Zr2Co2NiPd (C2/m)

This crystal was built from ZrCoNi (Imma) by replacing 50% of the Ni by Pd in an ordered pattern.

Method
Our DFT code relaxed the cell in r2SCAN, with our DFT code's soft PAW datasets, plane waves to 500 eV, Gaussian smearing of 0.1 eV. A copy was also relaxed with the hybrid HSE06 (our DFT code), PBEsol (our DFT code) and the machine-learned potential SevenNet-0.

Computing times, on virtual CPUs of a shared AMD EPYC server
Method | k-points | One run
r2SCAN (our DFT code) | 10×10×10 | 2.2 min on 1 CPU
PBEsol (our DFT code) | 10×10×10 | 1.7 min on 1 CPU
MGGAC (VASP) | 10×10×10 | not given
r2SCAN (our DFT code, second run) | 10×10×10 | 92 s on 1 CPU
HISS (our DFT code) | 8×8×8 | 82 s on 6 CPUs
HSE06 (our DFT code) | 8×8×8 | 76 s on 6 CPUs
SevenNet-0 | n/a | under 1 s on 1 CPU
PBEsol+DMFT (w2dynamics) | 8×8×8 | not given
One run is the wall time to compute the 6-atom cell from scratch, at fixed geometry with those k-points, plus any analysis of its bands, orbitals and charges, which differs between methods. DMFT's k-points and times are for primitive cells, which can have fewer atoms, and one run covers its bands and all the iterations of its loop.

The properties listed below are for a state with no moment on Co or Ni. HSE06 tends to make a metal's bands too wide and its moments too large, so a GGA is often nearer to measurement. The density of states is a broadened average over interpolated bands, and can be 20% or more from the value at the Fermi level itself.

Structure
The crystal is monoclinic (C2/m). Its primitive cell in extended XYZ format, in Å:
6
Lattice="-2.421 2.4733 3.4662 -2.421 -2.4733 3.4662 4.9811 0 0.0971" pbc="T T T"
Co -2.421 0 3.466
Co 0 0 0
Pd 1.28 -1.237 1.782
Ni -1.211 -1.237 1.733
Zr 0.142 -1.237 4.439
Zr -0.003 1.237 2.59

Stability
At 0 K, r2SCAN finds no imaginary vibration at the zone centre, though PBEsol finds a vibration that is very soft or unstable.

Properties
Formation energy (eV/atom): r2SCAN gives −0.267, HSE06 gives −0.082, PBEsol gives −0.395, SevenNet-0 gives −0.393
Volume per atom (Å³): r2SCAN gives 14.43, HSE06 gives 14.39, PBEsol gives 14.16, SevenNet-0 gives 14.72
Bulk modulus (GPa): PBEsol gives 195, SevenNet-0 gives 173
Density of states at E_F (states/eV per atom): r2SCAN gives 1.12, HSE06 gives 0.73, PBEsol gives 1.15
Shear modulus (GPa): PBEsol gives 89, SevenNet-0 gives 42
Debye temperature from elasticity (K): PBEsol gives 431, SevenNet-0 gives 301

It has no band gap in r2SCAN. It has none in HISS or HSE06 either. Dynamical mean-field theory (PBEsol+DMFT in w2dynamics; U = 7.3 eV and J = 0.88 eV on Co d; U = 8.5 eV and J = 0.93 eV on Ni d; U = 5.1 eV and J = 0.7 eV on Pd d) describes the paramagnet at 600 K. Such results depend on U and J. The paramagnet is a Fermi liquid. It has a mass enhancement of 1.3 and no large unscreened d moment.